Crystal record: Na2Ni3VO8 (Pc)

The starting structure is that of NaNi2O4 (Pc), with the Ni on one of its sites replaced by V.

Method
VASP relaxed the atoms and the lattice in PBE+U, with PBE PAW potentials (O, Na_pv, V_pv, Ni_pv), a 520 eV cutoff, Gaussian smearing of 0.05 eV, U = 3.25 eV on V d, U = 6.2 eV on Ni d and 5×5×2 k-points along the computed cell's own vectors. r2SCAN was run once at that geometry, with no U, from the same starting spins. The spins are collinear and spin–orbit coupling is left out, so no moment has an orbital part. An atom's moment is the part within a sphere round it, so the atoms' moments needn't add up to the cell's. In a test, such moments on V to Ni lay typically 0.2 to 0.4 μB from measured ordered moments. In a test, a search of spin orders like the one below ended with antiparallel spins for three in four known antiferromagnets, and with parallel ones for seven in eight ferromagnets.

Computing times, on virtual CPUs of a shared server
Method | k-points | Work | Runs | Total CPU time
PBE+U (VASP) | 5×5×2 | 1 cell of 28 atoms, relaxed | 10 | 10 h
r2SCAN (VASP) | 5×5×2 | 1 cell of 28 atoms, fixed geometry | 1 | 1.7 h
A total includes any relaxation, mostly from another method's geometry, and further runs for band edges, spin states, other properties or references, whose cells and meshes can differ.

The PBE+U formation energy is against the pure elements, each relaxed by the same method but with no U on V or Ni. It includes the fitted corrections of Wang et al. (2021) that the Materials Project uses: −0.687 eV for each O, −1.700 eV for each V and −2.541 eV for each Ni. In a test on known compounds, such values lay typically 0.05 eV per atom from measured enthalpies, and over 0.18 in one case of ten. It doesn't show whether the crystal is stable against other compounds.

Results
Net spin moment of the 28-atom cell: PBE+U gives 6.00 μB, r2SCAN gives 6.00 μB
Formation energy: PBE+U gives −1.535 eV/atom
Volume: PBE+U gives 11.87 Å³ per atom

In PBE+U the state given has parallel spins, and a gap at the computed k-points. Its spins started with sizes of 3 μB on V and 1 μB on Ni. The crystal was first relaxed from a start with parallel spins, and two other patterns of signs were then tried at that geometry. The first state is the one given. The nearest other had antiparallel spins that cancel, and lay 2 meV per atom of Ni above it. So small a difference leaves the true order open. The relaxation kept the symmetry of the atoms and their starting spins. Any distortions of under 0.02 Å were then averaged out.

Structure
The crystal is monoclinic (Pc). Its 28-atom cell in JSON:
{"lattice_angstrom": [[5.8459, 0.0, -0.1726], [0.0, 4.9908, 0.0], [-5.9064, 0.0, 11.5657]], "species": ["O", "O", "O", "O", "O", "O", "O", "O", "O", "O", "O", "O", "O", "O", "O", "O", "Na", "Na", "Na", "Na", "V", "V", "Ni", "Ni", "Ni", "Ni", "Ni", "Ni"], "fractional": [[0.4142, 0.3348, 0.4212], [0.0913, 0.335, 0.087], [0.882, 0.2927, 0.3913], [0.606, 0.3122, 0.1015], [0.1657, 0.1659, 0.9154], [0.8475, 0.1533, 0.5884], [0.6762, 0.1858, 0.9112], [0.3069, 0.1761, 0.5898], [0.6762, 0.8142, 0.4112], [0.3069, 0.8239, 0.0898], [0.1657, 0.8341, 0.4154], [0.8475, 0.8467, 0.0884], [0.606, 0.6878, 0.6015], [0.0913, 0.665, 0.587], [0.882, 0.7073, 0.8913], [0.4142, 0.6652, 0.9212], [0.5014, 0.4831, 0.7486], [0.0196, 0.1439, 0.2475], [0.0196, 0.8561, 0.7475], [0.5014, 0.5169, 0.2486], [0.9794, 0.9892, 0.9826], [0.9794, 0.0108, 0.4826], [0.2515, 0.4975, 0.0026], [0.7535, 0.5006, 0.01], [0.7535, 0.4994, 0.51], [0.2515, 0.5025, 0.5026], [0.506, 0.0, 0.0087], [0.506, 0.0, 0.5087]]}

Spin moments in μB, in the same order of atoms:
PBE+U: −0.20 −0.19 0.04 0.01 −0.09 −0.13 −0.06 −0.05 −0.06 −0.05 −0.09 −0.13 0.01 −0.19 0.04 −0.20 0.00 0.00 0.00 0.00 0.12 0.12 1.20 1.24 1.24 1.20 1.21 1.21
r2SCAN: −0.05 −0.08 0.08 0.26 −0.02 −0.02 0.01 0.07 0.01 0.07 −0.02 −0.02 0.26 −0.08 0.08 −0.05 0.00 0.00 0.00 0.00 0.12 0.12 0.85 0.85 0.85 0.85 0.88 0.88